Relaxed structures: Al8BC5

A uniaxial stress strained Al8BC5 along [0001]. Positive strain is tensile. The atoms and the rest of the lattice relaxed, so that the only stress is the imposed one.

Al8BC5 (R-3m), -1.6% uniaxial strain along [0001], relaxed in PBEsol (VASP):
{"group": "R-3m", "cell": {"a": 3.376, "c": 49.741}, "sites": [["Al", "6c", 0, 0, 0.0646], ["Al", "6c", 0, 0, 0.1459], ["Al", "6c", 0, 0, 0.353], ["Al", "6c", 0, 0, 0.435], ["B", "3b", 0, 0, 0.5], ["C", "3a", 0, 0, 0], ["C", "6c", 0, 0, 0.1069], ["C", "6c", 0, 0, 0.3914]]}

Al8BC5 (R-3m), -0.8% uniaxial strain along [0001], relaxed in PBEsol (VASP):
{"group": "R-3m", "cell": {"a": 3.371, "c": 50.146}, "sites": [["Al", "6c", 0, 0, 0.0646], ["Al", "6c", 0, 0, 0.1456], ["Al", "6c", 0, 0, 0.353], ["Al", "6c", 0, 0, 0.4347], ["B", "3b", 0, 0, 0.5], ["C", "3a", 0, 0, 0], ["C", "6c", 0, 0, 0.1068], ["C", "6c", 0, 0, 0.3912]]}

Al8BC5 (R-3m), +0.8% uniaxial strain along [0001], relaxed in PBEsol (VASP):
{"group": "R-3m", "cell": {"a": 3.362, "c": 50.954}, "sites": [["Al", "6c", 0, 0, 0.0645], ["Al", "6c", 0, 0, 0.1453], ["Al", "6c", 0, 0, 0.353], ["Al", "6c", 0, 0, 0.4343], ["B", "3b", 0, 0, 0.5], ["C", "3a", 0, 0, 0], ["C", "6c", 0, 0, 0.1067], ["C", "6c", 0, 0, 0.3909]]}

Al8BC5 (R-3m), +1.6% uniaxial strain along [0001], relaxed in PBEsol (VASP):
{"group": "R-3m", "cell": {"a": 3.357, "c": 51.359}, "sites": [["Al", "6c", 0, 0, 0.0644], ["Al", "6c", 0, 0, 0.1451], ["Al", "6c", 0, 0, 0.353], ["Al", "6c", 0, 0, 0.4341], ["B", "3b", 0, 0, 0.5], ["C", "3a", 0, 0, 0], ["C", "6c", 0, 0, 0.1067], ["C", "6c", 0, 0, 0.3908]]}

Al8BC5 (R-3m), +1.6% uniaxial strain along [0001], other dimensions held, relaxed in PBEsol (VASP):
{"group": "R-3m", "cell": {"a": 3.366, "c": 51.359}, "sites": [["Al", "6c", 0, 0, 0.0645], ["Al", "6c", 0, 0, 0.1451], ["Al", "6c", 0, 0, 0.353], ["Al", "6c", 0, 0, 0.4341], ["B", "3b", 0, 0, 0.5], ["C", "3a", 0, 0, 0], ["C", "6c", 0, 0, 0.1067], ["C", "6c", 0, 0, 0.3908]]}
